Relaxed structures: C17H10N5O8S4

In C17H10N5O8S4, every S atom was replaced by Se or Te. Each began in the structure of C17H10N5O8S4, and the atoms and the lattice relaxed within its symmetry.

C17H10N5O8S4 (P-1), relaxed in rVV10:
{"group": "P-1", "cell": {"a": 9.313, "b": 10.947, "c": 11.77, "alpha": 82.4, "beta": 68.83, "gamma": 65.49}, "sites": [["C", "2i", 0.0522, 0.8369, 0.5619], ["C", "2i", 0.08, 0.1783, 0.9467], ["C", "2i", 0.1134, 0.0837, 0.3698], ["C", "2i", 0.1259, 0.1484, 0.8188], ["C", "2i", 0.1744, 0.4185, 0.6045], ["C", "2i", 0.2191, 0.3913, 0.4831], ["C", "2i", 0.2486, 0.5255, 0.1363], ["C", "2i", 0.2538, 0.4345, 0.0574], ["C", "2i", 0.2985, 0.4466, 0.9292], ["C", "2i", 0.3025, 0.642, 0.0767], ["C", "2i", 0.3168, 0.6719, 0.4087], ["C", "2i", 0.3371, 0.6606, 0.9474], ["C", "2i", 0.3451, 0.5664, 0.8693], ["C", "2i", 0.3725, 0.704, 0.4882], ["C", "2i", 0.3793, 0.9305, 0.2063], ["C", "2i", 0.4343, 0.9688, 0.2816], ["C", "2i", 0.4527, 0.3421, 0.5238], ["H", "2i", 0.0123, 0.8629, 0.9981], ["H", "2i", 0.0276, 0.2873, 0.9618], ["H", "2i", 0.0522, 0.4569, 0.6751], ["H", "2i", 0.1462, 0.4036, 0.4257], ["H", "2i", 0.1916, 0.1327, 0.974], ["H", "2i", 0.3245, 0.393, 0.7154], ["H", "2i", 0.3963, 0.6037, 0.3303], ["H", "2i", 0.4353, 0.0582, 0.7287], ["H", "2i", 0.4578, 0.8656, 0.1258], ["H", "2i", 0.4612, 0.3255, 0.343], ["N", "2i", 0.1661, 0.1245, 0.7157], ["N", "2i", 0.2152, 0.3199, 0.1114], ["N", "2i", 0.32, 0.3875, 0.6275], ["N", "2i", 0.361, 0.7802, 0.8973], ["N", "2i", 0.3912, 0.3446, 0.435], ["O", "2i", 0.0807, 0.3404, 0.1984], ["O", "2i", 0.2086, 0.5179, 0.2493], ["O", "2i", 0.2794, 0.8861, 0.9609], ["O", "2i", 0.2968, 0.369, 0.8606], ["O", "2i", 0.3171, 0.7096, 0.1451], ["O", "2i", 0.3192, 0.2056, 0.0694], ["O", "2i", 0.3822, 0.5729, 0.7564], ["O", "2i", 0.4603, 0.7785, 0.7901], ["S", "2i", 0.1059, 0.7475, 0.4299], ["S", "2i", 0.1642, 0.9884, 0.2432], ["S", "2i", 0.2193, 0.8205, 0.6052], ["S", "2i", 0.2847, 0.0708, 0.4058]]}

C17H10N5O8Se4 (P-1), relaxed in r2SCAN+D3(BJ):
{"group": "P-1", "cell": {"a": 9.398, "b": 11.137, "c": 11.755, "alpha": 83.01, "beta": 68.92, "gamma": 66.56}, "sites": [["C", "2i", 0.0451, 0.8361, 0.5663], ["C", "2i", 0.0785, 0.177, 0.9596], ["C", "2i", 0.1155, 0.0869, 0.3683], ["C", "2i", 0.117, 0.1571, 0.8314], ["C", "2i", 0.1788, 0.4203, 0.6066], ["C", "2i", 0.2201, 0.3993, 0.4849], ["C", "2i", 0.2518, 0.5269, 0.1356], ["C", "2i", 0.2587, 0.4362, 0.0574], ["C", "2i", 0.3016, 0.6425, 0.076], ["C", "2i", 0.3034, 0.4463, 0.9298], ["C", "2i", 0.3249, 0.669, 0.407], ["C", "2i", 0.3367, 0.6587, 0.9473], ["C", "2i", 0.3488, 0.5635, 0.8699], ["C", "2i", 0.3775, 0.6981, 0.4889], ["C", "2i", 0.3952, 0.9242, 0.2015], ["C", "2i", 0.4482, 0.9625, 0.2767], ["C", "2i", 0.4508, 0.3475, 0.5241], ["H", "2i", 0.0106, 0.8659, 0.9875], ["H", "2i", 0.0278, 0.2813, 0.9815], ["H", "2i", 0.0602, 0.4555, 0.678], ["H", "2i", 0.1475, 0.4139, 0.428], ["H", "2i", 0.1907, 0.1301, 0.9823], ["H", "2i", 0.3291, 0.3905, 0.7154], ["H", "2i", 0.4061, 0.604, 0.3286], ["H", "2i", 0.4236, 0.0667, 0.733], ["H", "2i", 0.4557, 0.3392, 0.3445], ["H", "2i", 0.4736, 0.8584, 0.1234], ["N", "2i", 0.1516, 0.1401, 0.7283], ["N", "2i", 0.2206, 0.3246, 0.1119], ["N", "2i", 0.3227, 0.3875, 0.6286], ["N", "2i", 0.36, 0.7748, 0.8961], ["N", "2i", 0.3883, 0.3546, 0.436], ["O", "2i", 0.0893, 0.3442, 0.1966], ["O", "2i", 0.2134, 0.5202, 0.2474], ["O", "2i", 0.2806, 0.8776, 0.9576], ["O", "2i", 0.3028, 0.3698, 0.8617], ["O", "2i", 0.313, 0.7106, 0.144], ["O", "2i", 0.3218, 0.2151, 0.0717], ["O", "2i", 0.3881, 0.5669, 0.7579], ["O", "2i", 0.4558, 0.7717, 0.7901], ["Se", "2i", 0.1051, 0.7438, 0.4218], ["Se", "2i", 0.1697, 0.9838, 0.2334], ["Se", "2i", 0.2193, 0.817, 0.618], ["Se", "2i", 0.2964, 0.0727, 0.4094]]}

C17H10N5O8Te4 (P-1), relaxed in r2SCAN+D3(BJ):
{"group": "P-1", "cell": {"a": 9.205, "b": 11.437, "c": 12.137, "alpha": 78.78, "beta": 68.04, "gamma": 72.29}, "sites": [["C", "2i", 0.0329, 0.6385, 0.5208], ["C", "2i", 0.0421, 0.1557, 0.0163], ["C", "2i", 0.0532, 0.8143, 0.8632], ["C", "2i", 0.1262, 0.3148, 0.4893], ["C", "2i", 0.2087, 0.0569, 0.307], ["C", "2i", 0.2175, 0.5688, 0.127], ["C", "2i", 0.2213, 0.4551, 0.074], ["C", "2i", 0.2292, 0.5657, 0.5992], ["C", "2i", 0.259, 0.3307, 0.3959], ["C", "2i", 0.2948, 0.6589, 0.0497], ["C", "2i", 0.2996, 0.582, 0.4782], ["C", "2i", 0.3071, 0.4441, 0.9512], ["C", "2i", 0.334, 0.0888, 0.2189], ["C", "2i", 0.3843, 0.645, 0.9265], ["C", "2i", 0.3872, 0.5315, 0.8733], ["C", "2i", 0.4062, 0.1742, 0.5677], ["C", "2i", 0.4901, 0.9015, 0.376], ["H", "2i", 0.0196, 0.3997, 0.2914], ["H", "2i", 0.0236, 0.8867, 0.0164], ["H", "2i", 0.0646, 0.2386, 0.9584], ["H", "2i", 0.0852, 0.0974, 0.3081], ["H", "2i", 0.1579, 0.092, 0.0152], ["H", "2i", 0.1917, 0.6386, 0.3429], ["H", "2i", 0.2489, 0.3845, 0.3138], ["H", "2i", 0.2807, 0.5325, 0.6693], ["H", "2i", 0.3208, 0.1578, 0.1457], ["H", "2i", 0.4237, 0.566, 0.4203], ["N", "2i", 0.0654, 0.6015, 0.6233], ["N", "2i", 0.1275, 0.7932, 0.7657], ["N", "2i", 0.1764, 0.6265, 0.4322], ["N", "2i", 0.2855, 0.7663, 0.0983], ["N", "2i", 0.3185, 0.335, 0.9026], ["O", "2i", 0.1418, 0.5734, 0.2349], ["O", "2i", 0.1451, 0.3822, 0.1429], ["O", "2i", 0.276, 0.8657, 0.0357], ["O", "2i", 0.2833, 0.7577, 0.2019], ["O", "2i", 0.2873, 0.3471, 0.8101], ["O", "2i", 0.3591, 0.2346, 0.9559], ["O", "2i", 0.4657, 0.5229, 0.7662], ["O", "2i", 0.4668, 0.7133, 0.8582], ["Te", "2i", 0.1553, 0.2098, 0.6448], ["Te", "2i", 0.2379, 0.9299, 0.4478], ["Te", "2i", 0.4343, 0.9854, 0.7782], ["Te", "2i", 0.4903, 0.2579, 0.3955]]}

C17H10N5O8Se4 (P-1), held on the lattice of C17H10N5O8S4, relaxed in rVV10:
{"group": "P-1", "cell": {"a": 9.313, "b": 10.946, "c": 11.771, "alpha": 82.42, "beta": 68.84, "gamma": 65.49}, "sites": [["C", "2i", 0.0352, 0.837, 0.5653], ["C", "2i", 0.0717, 0.1779, 0.9716], ["C", "2i", 0.0973, 0.1523, 0.8466], ["C", "2i", 0.1299, 0.0835, 0.3717], ["C", "2i", 0.1698, 0.4156, 0.6055], ["C", "2i", 0.2127, 0.392, 0.4837], ["C", "2i", 0.2511, 0.4391, 0.0591], ["C", "2i", 0.2532, 0.5268, 0.1366], ["C", "2i", 0.2904, 0.452, 0.9314], ["C", "2i", 0.3096, 0.6413, 0.0761], ["C", "2i", 0.3288, 0.6636, 0.4087], ["C", "2i", 0.3379, 0.6622, 0.9477], ["C", "2i", 0.3423, 0.5687, 0.8705], ["C", "2i", 0.378, 0.6946, 0.4924], ["C", "2i", 0.4226, 0.915, 0.2064], ["C", "2i", 0.4474, 0.3476, 0.5214], ["C", "2i", 0.4726, 0.9511, 0.2858], ["H", "2i", 0.0131, 0.8666, 0.9661], ["H", "2i", 0.0192, 0.2863, 0.9895], ["H", "2i", 0.0486, 0.4505, 0.6774], ["H", "2i", 0.1388, 0.4032, 0.4274], ["H", "2i", 0.1924, 0.1319, 0.9868], ["H", "2i", 0.3199, 0.3942, 0.7143], ["H", "2i", 0.3975, 0.0795, 0.7212], ["H", "2i", 0.4151, 0.5984, 0.3294], ["H", "2i", 0.453, 0.3324, 0.3415], ["H", "2i", 0.4945, 0.1513, 0.8727], ["N", "2i", 0.1233, 0.1311, 0.7452], ["N", "2i", 0.2128, 0.3245, 0.1142], ["N", "2i", 0.3159, 0.3876, 0.6269], ["N", "2i", 0.3596, 0.7822, 0.8974], ["N", "2i", 0.3841, 0.3505, 0.4337], ["O", "2i", 0.0756, 0.3453, 0.1979], ["O", "2i", 0.2176, 0.5167, 0.2494], ["O", "2i", 0.2807, 0.3774, 0.8647], ["O", "2i", 0.2812, 0.887, 0.9626], ["O", "2i", 0.3208, 0.2103, 0.0756], ["O", "2i", 0.3333, 0.7049, 0.1424], ["O", "2i", 0.3799, 0.5743, 0.7576], ["O", "2i", 0.4512, 0.7828, 0.7879], ["Se", "2i", 0.1043, 0.74, 0.4185], ["Se", "2i", 0.1919, 0.9787, 0.2327], ["Se", "2i", 0.2092, 0.8154, 0.624], ["Se", "2i", 0.3122, 0.0643, 0.4201]]}

C17H10N5O8Se4 (P-1), held on the lattice of C17H10N5O8S4, relaxed in r2SCAN+D3(BJ):
{"group": "P-1", "cell": {"a": 9.311, "b": 10.948, "c": 11.714, "alpha": 82.2, "beta": 68.8, "gamma": 65.42}, "sites": [["C", "2i", 0.038, 0.837, 0.5652], ["C", "2i", 0.0732, 0.1785, 0.972], ["C", "2i", 0.1016, 0.1534, 0.8465], ["C", "2i", 0.1262, 0.0838, 0.3707], ["C", "2i", 0.174, 0.4163, 0.6075], ["C", "2i", 0.2157, 0.3939, 0.4858], ["C", "2i", 0.2542, 0.5264, 0.1365], ["C", "2i", 0.2546, 0.4381, 0.059], ["C", "2i", 0.2962, 0.45, 0.9313], ["C", "2i", 0.308, 0.6417, 0.0759], ["C", "2i", 0.3257, 0.6658, 0.4081], ["C", "2i", 0.3385, 0.6612, 0.9473], ["C", "2i", 0.3455, 0.5673, 0.8703], ["C", "2i", 0.3762, 0.6958, 0.491], ["C", "2i", 0.4128, 0.9171, 0.2055], ["C", "2i", 0.4496, 0.3478, 0.523], ["C", "2i", 0.4646, 0.9537, 0.2829], ["H", "2i", 0.0115, 0.8659, 0.967], ["H", "2i", 0.0199, 0.2862, 0.9899], ["H", "2i", 0.0539, 0.4506, 0.6796], ["H", "2i", 0.1417, 0.4061, 0.4297], ["H", "2i", 0.1923, 0.1333, 0.9885], ["H", "2i", 0.3254, 0.3925, 0.7152], ["H", "2i", 0.4055, 0.0771, 0.7257], ["H", "2i", 0.4104, 0.6007, 0.329], ["H", "2i", 0.454, 0.3354, 0.3438], ["H", "2i", 0.4941, 0.8506, 0.1269], ["N", "2i", 0.1299, 0.1323, 0.7451], ["N", "2i", 0.2173, 0.324, 0.1144], ["N", "2i", 0.3199, 0.3872, 0.6283], ["N", "2i", 0.3616, 0.7799, 0.8961], ["N", "2i", 0.3861, 0.352, 0.4356], ["O", "2i", 0.0837, 0.3442, 0.1987], ["O", "2i", 0.2192, 0.5167, 0.2486], ["O", "2i", 0.2852, 0.8833, 0.9597], ["O", "2i", 0.2902, 0.375, 0.8642], ["O", "2i", 0.3227, 0.2118, 0.0751], ["O", "2i", 0.3279, 0.7062, 0.1424], ["O", "2i", 0.3834, 0.572, 0.7579], ["O", "2i", 0.4531, 0.7786, 0.788], ["Se", "2i", 0.1029, 0.7421, 0.4207], ["Se", "2i", 0.1845, 0.9805, 0.2342], ["Se", "2i", 0.2116, 0.8157, 0.6208], ["Se", "2i", 0.3075, 0.0663, 0.4153]]}
